Computed properties of Mg3ZnSi4N8 (P1)

This crystal was built from ZnSiN2 (Pna21) by replacing 75% of the Zn by Mg in an ordered pattern.

VASP relaxed the cell in PBEsol, with PBE PAW potentials (N, Mg, Si, Zn), a 520 eV cutoff, Gaussian smearing of 0.02 eV. That geometry also served for the hybrid B3LYP (VASP). A copy was also relaxed with the machine-learned potential PET-OMAD-S.

Computing times, on virtual CPUs of a shared server
Method | k-points | One run
PBEsol (VASP) | 5×4×5 | 4.9 min on 1 CPU
B3LYP (VASP) | 3×2×3 | 6.6 min on 4 CPUs
PET-OMAD-S | n/a | under 1 s on 1 CPU
One run is the wall time to compute the 16-atom cell from scratch, at fixed geometry with those k-points, plus any analysis of its bands, orbitals and charges, which differs between methods.

The B3LYP k-mesh misses a band edge, which was reached by a step of 0.23 eV along the PBEsol bands.

Triclinic, P1 (No. 1), with a = 5.006 Å, b = 5.267 Å, c = 6.409 Å, α = 90.0°, β = 89.9°, γ = 90.0°
N (0.854, 0.547, 0.099), (0.354, 0.451, 0.903), (0.354, 0.950, 0.596), (0.853, 0.058, 0.406), (0.915, 0.608, 0.653), (0.409, 0.390, 0.343), (0.418, 0.891, 0.155), (0.918, 0.107, 0.847)
Si (0.506, 0.570, 0.126), (0.008, 0.428, 0.874), (0.008, 0.931, 0.625), (0.505, 0.072, 0.375)
Mg (0.997, 0.916, 0.127), (0.497, 0.084, 0.877), (0.496, 0.582, 0.619)
Zn (0.003, 0.416, 0.376)

Method | Band gap (eV) | Formation energy (eV/atom) | Volume per atom (Å³) | Bulk modulus (GPa)
PBEsol | 3.70 | −1.225 | 10.56 | n/a
B3LYP | 5.73 | n/a | n/a | n/a
PET-OMAD-S | n/a | −1.215 | 10.57 | 177

In PBEsol the gap is indirect; the valence edge is mainly N p.

At 0 K, PET-OMAD-S finds no imaginary vibration in a supercell of 64 atoms.